Cubic CaMgSc4Se8 from first principles

CaMgSc4Se8 was built from MgSc2Se4 (Fd-3m) by replacing 50% of the Mg by Zn in an ordered pattern, then replacing Zn by Ca.

Quantum ESPRESSO relaxed the cell in PBEsol, with GBRV 1.5 ultrasoft PBEsol pseudopotentials, cutoffs of 45 Ry for the orbitals and 360 Ry for the density, and Gaussian smearing of 0.02 eV. A copy was also relaxed with the machine-learned potential PET-OMat-S.

Computing times, on virtual CPUs of a shared server
Method | k-points | One run
PBEsol (Quantum ESPRESSO) | 4×4×4 | 2.8 min on 4 CPUs
PET-OMat-S | n/a | under 1 s on 1 CPU
One run is the wall time to compute the 14-atom cell from scratch, at fixed geometry with those k-points, plus any analysis of its bands, orbitals and charges, which differs between methods.

The crystal is cubic (F-43m). Its primitive cell in POSCAR format:
CaMgSc4Se8
1.0
-3.9818 -3.9818 5.6311
-3.9818 3.9818 5.6311
-7.9636 0 0
Ca Mg Sc Se
1 1 4 8
Direct
0.75 0.75 0.75
0.5 0.5 0.5
0.6243 0.1252 0.1252
0.1252 0.6243 0.1252
0.1252 0.1252 0.6243
0.1252 0.1252 0.1252
0.3333 0.8889 0.8889
0.8889 0.3333 0.8889
0.8889 0.8889 0.3333
0.8889 0.8889 0.8889
0.8991 0.367 0.367
0.367 0.8991 0.367
0.367 0.367 0.8991
0.367 0.367 0.367

Ca has 4 Se at 2.71 Å; Mg has 4 Se at 2.59 Å; Sc has 6 Se at 2.67 to 2.73 Å.

Method | Band gap (eV) | Formation energy (eV/atom) | Volume per atom (Å³) | Bulk modulus (GPa)
PBEsol | 1.43 | −1.635 | 25.51 | n/a
PET-OMat-S | n/a | −1.636 | 26.60 | 54

In PBEsol the gap is direct; the valence edge is mainly Se p; the conduction edge is mainly Sc d.

At 0 K, PET-OMat-S finds no imaginary vibration at the zone centre.